Relaxed structures: GeSiO4

In GeSiO4, a fraction x of the Ge atoms was replaced by Sn. Every composition used one cell of 12 atoms with 2 of these sites, and the atoms and the lattice relaxed.

GeSiO4 (F222), unstable to distortion according to a learned potential, relaxed in PBE (VASP):
{"group": "F222", "cell": {"a": 4.927, "b": 9.813, "c": 15.237}, "sites": [["Ge", "8h", 0.25, 0.25, 0.5637], ["O", "8f", 0, 0.1666, 0.5], ["O", "8i", 0.25, 0.0505, 0.25], ["O", "16k", 0.0883, 0.1283, 0.8722], ["Si", "8g", 0, 0, 0.1882]]}

SnGeSi2O8 (C2), unstable to distortion according to a learned potential, relaxed in PBE (VASP):
{"group": "C2", "cell": {"a": 5.083, "b": 15.719, "c": 5.489, "beta": 115.47}, "sites": [["Ge", "2a", 0, 0.6811, 0], ["O", "4c", 0.0651, 0.6208, 0.7644], ["O", "4c", 0.1842, 0.2427, 0.8182], ["O", "4c", 0.1858, 0.8843, 0.7612], ["O", "4c", 0.2139, 0.0029, 0.4228], ["Si", "2b", 0, 0.5622, 0.5], ["Si", "2b", 0, 0.9428, 0.5], ["Sn", "2a", 0, 0.3125, 0]]}
